Crystal record: FePdNi2 (P4/mmm)

The starting structure is that of Ni3Fe (Pm-3m), with 1/3 of the Ni replaced by Pd in one ordered arrangement.

GPAW relaxed the cell in PBEsol, with GPAW's PBE PAW data sets, plane waves to 600 eV, Gaussian smearing of 0.1 eV. That geometry also served for r2SCAN (Quantum ESPRESSO) and LDA (VASP). A copy was also relaxed with the machine-learned potential MACE-MPA-0.

Computing times, on virtual CPUs of a shared AMD EPYC server
Method | k-points | One run
PBEsol (GPAW) | 11×11×11 | 7.7 min on 8 CPUs
LDA (VASP) | 11×11×11 | not given
r2SCAN (Quantum ESPRESSO) | 11×11×11 | not given
MACE-MPA-0 | n/a | under 1 s on 1 CPU
One run is the wall time to compute the 4-atom cell from scratch, at fixed geometry with those k-points, plus any analysis of its bands, orbitals and charges, which differs between methods.

The density of states is a broadened average over interpolated bands, and can be 20% or more from the value at the Fermi level itself. Bulk FePdNi2 was computed with parallel spins. At its relaxed geometry under PBEsol, the lower of two antiparallel starts ends about 55 meV per magnetic atom higher, and no other order was tried.

The crystal is tetragonal (P4/mmm). Its primitive cell in fractional coordinates:
a, b, c = 3.636, 3.636, 3.588 Å; α, β, γ = 90°, 90°, 90°
Fe 0 0 0
Ni 0 0.5 0.5
Ni 0.5 0 0.5
Pd 0.5 0.5 0

Formation energy (eV/atom): PBEsol gives −0.052, MACE-MPA-0 gives −0.051
Spin moment per atom (μB): PBEsol gives 1.16, r2SCAN gives 1.27, LDA gives 1.14
Volume per atom (Å³): PBEsol gives 11.86, MACE-MPA-0 gives 12.48
Bulk modulus (GPa): MACE-MPA-0 gives 186
Density of states within 0.4 eV of E_F (states/eV per atom): PBEsol gives 0.90, r2SCAN gives 0.57, LDA gives 1.03

It has no band gap in PBEsol, and the states at the Fermi level are mainly Ni d and Fe d.

At 0 K, MACE-MPA-0 finds no imaginary vibration in a supercell of 32 atoms.